Relaxed structures: Ni3S4

Biaxial strain was applied to Ni3S4 in the (001) plane. Positive strain is tensile. The atoms and the rest of the lattice relaxed, so that the only stress is the imposed one.

Ni3S4 (Fd-3m), -0.8% biaxial strain in the (001) plane, relaxed in PBEsol (VASP):
{"group": "I4_1/amd", "origin": 2, "cell": {"a": 6.529, "c": 9.382}, "sites": [["Ni", "4b", 0, 0.25, 0.375], ["Ni", "8c", 0, 0, 0], ["S", "16h", 0, 0.0152, 0.7601]]}

Ni3S4 (Fd-3m), -1.6% biaxial strain in the (001) plane, relaxed in PBEsol (VASP):
{"group": "I4_1/amd", "origin": 2, "cell": {"a": 6.476, "c": 9.458}, "sites": [["Ni", "4b", 0, 0.25, 0.375], ["Ni", "8c", 0, 0, 0], ["S", "16h", 0, 0.0133, 0.7617]]}

Ni3S4 (Fd-3m), -2.4% biaxial strain in the (001) plane, relaxed in PBEsol (VASP):
{"group": "I4_1/amd", "origin": 2, "cell": {"a": 6.424, "c": 9.536}, "sites": [["Ni", "4b", 0, 0.25, 0.375], ["Ni", "8c", 0, 0, 0], ["S", "16h", 0, 0.0113, 0.7632]]}

Ni3S4 (Fd-3m), -2.4% biaxial strain in the (001) plane, other dimensions held, relaxed in PBEsol (VASP):
{"group": "I4_1/amd", "origin": 2, "cell": {"a": 6.424, "c": 9.308}, "sites": [["Ni", "4b", 0, 0.25, 0.375], ["Ni", "8c", 0, 0, 0], ["S", "16h", 0, 0.0134, 0.7608]]}
